PtAg2CuAl4 (P3m1)

This crystal was modelled from IrAg2CuAl4 (P3m1; itself made from IrAl3 by substitution) by replacing Ir by Pt.

How was it computed?
VASP relaxed the cell in r2SCAN, with PBE PAW potentials (Al, Cu, Ag, Pt), a 500 eV cutoff, Gaussian smearing of 0.1 eV. A copy was also relaxed with the machine-learned potential PET-OMat-S and r2SCAN-L (VASP).

Computing times, on virtual CPUs of a shared AMD EPYC server
Method | k-points | One run
r2SCAN (VASP) | 9×9×4 | not given
r2SCAN (GPAW) | 9×9×4 | 2.3 min on 8 CPUs
TPSS (VASP) | 9×9×4 | not given
r2SCAN-L (VASP) | 9×9×4 | not given
HSE06 (VASP) | 8×8×4 | not given
PET-OMat-S | n/a | under 1 s on 1 CPU
One run is the wall time to compute the 8-atom cell from scratch, at fixed geometry with those k-points, plus any analysis of its bands, orbitals and charges, which differs between methods. HSE06 (VASP) takes its exact exchange from every second k-point along each axis.

r2SCAN-L is an orbital-free form of r2SCAN, which takes the density's Laplacian in place of the kinetic energy density. The density of states is a broadened average over interpolated bands, and can be 20% or more from the value at the Fermi level itself.

What does the calculation predict?
Formation energy (eV/atom): r2SCAN gives −0.333, PET-OMat-S gives −0.320, r2SCAN-L gives −0.277
Volume per atom (Å³): r2SCAN gives 15.85, PET-OMat-S gives 16.20, r2SCAN-L gives 16.05
Density of states at E_F (states/eV per atom): r2SCAN gives 0.17, r2SCAN-L gives 0.18

It has no band gap in r2SCAN. It has none in HSE06 either.

What is known of its stability?
At 0 K, PET-OMat-S finds it unstable against strain.

Where are the atoms?
The crystal is trigonal (P3m1). Its primitive cell in POSCAR format:
PtAg2CuAl4
1.0
-2.1295 -3.6884 0
4.259 0 0
0 0 8.0713
Al Cu Ag Pt
4 1 2 1
Direct
0 0 0.2445
0 0 0.7337
0.6667 0.3333 0.4297
0.3333 0.6667 0.9211
0.3333 0.6667 0.2482
0.3333 0.6667 0.5669
0.6667 0.3333 0.0978
0.6667 0.3333 0.7581